Co5Ni3Ru2 (Amm2)

This crystal was modelled from Co5Ni3Cu2 (Amm2; itself made from Co by substitution) by replacing Cu by Pt, then replacing Pt by Ru.

How was it computed?
The geometry is from PBEsol (our DFT code, 420 eV cutoff) under symmetry constraints. Single-point runs followed with the hybrid HSE06 (our DFT code) and r2SCAN (VASP). Values from the machine-learned potential SevenNet-0 follow a separate relaxation.

Computing times, on virtual CPUs of a shared AMD EPYC server
Method | k-points | One run
PBEsol (our DFT code) | 11×7×11 | 4.5 min on 2 CPUs
r2SCAN (VASP) | 11×7×11 | not given
HSE06 (our DFT code) | 10×7×10 | 4.7 min on 16 CPUs
SevenNet-0 | n/a | under 1 s on 1 CPU
One run is the wall time to compute the 10-atom cell from scratch, at fixed geometry with those k-points, plus any analysis of its bands, orbitals and charges, which differs between methods.

HSE06 tends to make a metal's bands too wide and its moments too large, so a GGA is often nearer to measurement. The density of states is a broadened average over interpolated bands, and can be 20% or more from the value at the Fermi level itself. The spins were started parallel, and another order may lie lower.

What does the calculation predict?
Property | Method and value
Formation energy (eV/atom) | PBEsol gives 0.090, SevenNet-0 gives 0.088
Spin moment per atom (μB) | PBEsol gives 0.89, HSE06 gives 1.43, r2SCAN gives 1.20
Volume per atom (Å³) | PBEsol gives 11.02, SevenNet-0 gives 11.45
Bulk modulus (GPa) | SevenNet-0 gives 191
Density of states at E_F (states/eV per atom) | PBEsol gives 1.16, HSE06 gives 0.41, r2SCAN gives 1.01

It has no band gap in PBEsol, and the states at the Fermi level are mainly Co d and Ni d. It has none in HSE06 either.

What is known of its stability?
At 0 K, SevenNet-0 finds no imaginary vibration in a supercell of 80 atoms. In PBEsol it is unstable against its elements.

Where are the atoms?
The crystal is orthorhombic (Amm2). Its primitive cell in POSCAR format:
Co5Ni3Ru2
1.0
-2.5084 0 0
0 0 4.0287
1.2542 10.9026 0
Co Ni Ru
5 3 2
Direct
0.9357 0 0.8714
0.4687 0.5 0.9374
0.7333 0 0.4666
0.2663 0.5 0.5327
0.1318 0 0.2635
0.3322 0 0.6645
0.5335 0 0.067
0.0643 0.5 0.1286
0.8681 0.5 0.7362
0.666 0.5 0.3321